KScSeTe (R3m)

KScSeTe was modelled from KBiSeTe (R3m) by replacing Bi by Sc.

Method
Structure relaxed by HSE06 in the program VASP. Also run on that structure: the hybrid MN12-SX (VASP). Relaxed separately: r2SCAN (VASP) and the machine-learned potential PET-MAD-S 1.6.

Computing times, on virtual CPUs of a shared Intel Xeon server
Method | k-points | One run
HSE06 (VASP) | 4×4×4 | 6 min on 4 CPUs
r2SCAN (VASP) | 8×8×8 | 3 min on 1 CPU
MN12-SX (VASP) | 5×5×5 | 3.5 min on 16 CPUs
PET-MAD-S 1.6 | n/a | under 1 s on 1 CPU
One run is the wall time to compute the 4-atom cell from scratch, at fixed geometry with those k-points, plus any analysis of its bands, orbitals and charges, which differs between methods. Semilocal runs correct the energies, forces and stresses of HSE06 (VASP) for a coarse k-mesh, and a single run's time leaves them out.

Spin-orbit coupling is left out of the properties listed below, though the crystal holds Te. MN12-SX is a screened hybrid meta-GGA of the Minnesota family, fitted to molecules and solids. The HSE06 k-mesh is coarse, which can put its gap about 0.05 eV off.

Structure
The crystal is trigonal (R3m). Its primitive cell in extended XYZ format, in Å:
4
Lattice="-2.0681 3.582 0 2.0681 3.582 0 -2.0681 -1.194 -7.8965" pbc="T T T"
K 0 2.388 -7.869
Se 0 2.388 -2.25
Te -2.068 3.582 -5.348
Sc 0 4.776 -3.654

K has 3 Se at 3.30 and 3 Te at 3.47 Å; Sc has 3 Se at 2.77 and 3 Te at 2.93 Å.

Properties
Property | Method and value
Band gap (eV) | HSE06 gives 1.70, r2SCAN gives 1.21, MN12-SX gives 1.88
Formation energy (eV/atom) | HSE06 gives −1.631, r2SCAN gives −1.674, PET-MAD-S 1.6 gives −1.694
Volume per atom (Å³) | HSE06 gives 29.25, r2SCAN gives 29.29, PET-MAD-S 1.6 gives 29.17
Bulk modulus (GPa) | PET-MAD-S 1.6 gives 29
Harmonic-mean electron mass (m_e) | r2SCAN gives 0.689
Harmonic-mean hole mass (m_e) | r2SCAN gives 0.36

In HSE06 the gap is indirect; the valence edge is mainly Te p and Se p; the conduction edge is mainly Sc d. Local-orbital LDA in the program SIESTA disagrees on the band gap, giving 0.64 eV. PBEsol in the program GPAW disagrees on the band gap, giving 0.72 eV.

Stability
At 0 K, PET-MAD-S 1.6 finds no imaginary vibration in a supercell of 16 atoms.